Relaxed structures: CoAu2InSn

In CoAu2InSn, every Co atom was replaced by Ni or Pd. Each began in the structure of CoAu2InSn, and the atoms and the lattice relaxed within its symmetry.

PdAu2InSn (P3m1), held on the lattice of CoAu2InSn, relaxed in PBE (VASP):
{"group": "P3m1", "cell": {"a": 4.5, "c": 5.972}, "sites": [["Au", "1a", 0, 0, 0.808], ["Au", "1c", "2/3", "1/3", 0.1936], ["In", "1c", "2/3", "1/3", 0.6856], ["Pd", "1b", "1/3", "2/3", 0.9974], ["Sn", "1a", 0, 0, 0.3154]]}
